Crystal record: Ag5CuBi2 (Pm)

This crystal was modelled from Ag5CuSn2 (Pm; itself made from Ag3Sn by substitution) by replacing Sn by Bi.

How was it computed?
Structure relaxed by PBEsol in the program VASP. Relaxed separately: the machine-learned potential PET-MAD-S 1.6.

Computing times, on virtual CPUs of a shared server
Method | k-points | One run
PBEsol (VASP) | 7×7×6 | 4.5 min on 2 CPUs
LAK (VASP) | 7×7×6 | 7.7 min on 8 CPUs
PET-MAD-S 1.6 | n/a | under 1 s on 1 CPU
One run is the wall time to compute the 8-atom cell from scratch, at fixed geometry with those k-points, plus any analysis of its bands, orbitals and charges, which differs between methods.

The density of states is a broadened average over interpolated bands, and can be 20% or more from the value at the Fermi level itself.

Where are the atoms?
The crystal is monoclinic (Pm). Its primitive cell in POSCAR format:
Ag5CuBi2
1.0
5.4636 0 -0.2194
0 4.6714 0
-0.2602 0 6.0026
Cu Ag Bi
1 5 2
Direct
0.8684 0.5 0.723
0.281 0.5 0.0182
0.707 0 0.4798
0.1279 0 0.7684
0.1583 0 0.2667
0.8446 0.5 0.2413
0.6502 0 0.9755
0.3625 0.5 0.5272

What does the calculation predict?
Method | Formation energy (eV/atom) | Volume per atom (Å³) | Bulk modulus (GPa) | Density of states at E_F (states/eV per atom)
PBEsol | 0.092 | 19.12 | n/a | 0.33
PET-MAD-S 1.6 | 0.133 | 19.91 | 72 | n/a

It has no band gap in PBEsol.

What is known of its stability?
At 0 K, PET-MAD-S 1.6 finds a vibration that is very soft or unstable. In PBEsol it is unstable against its elements.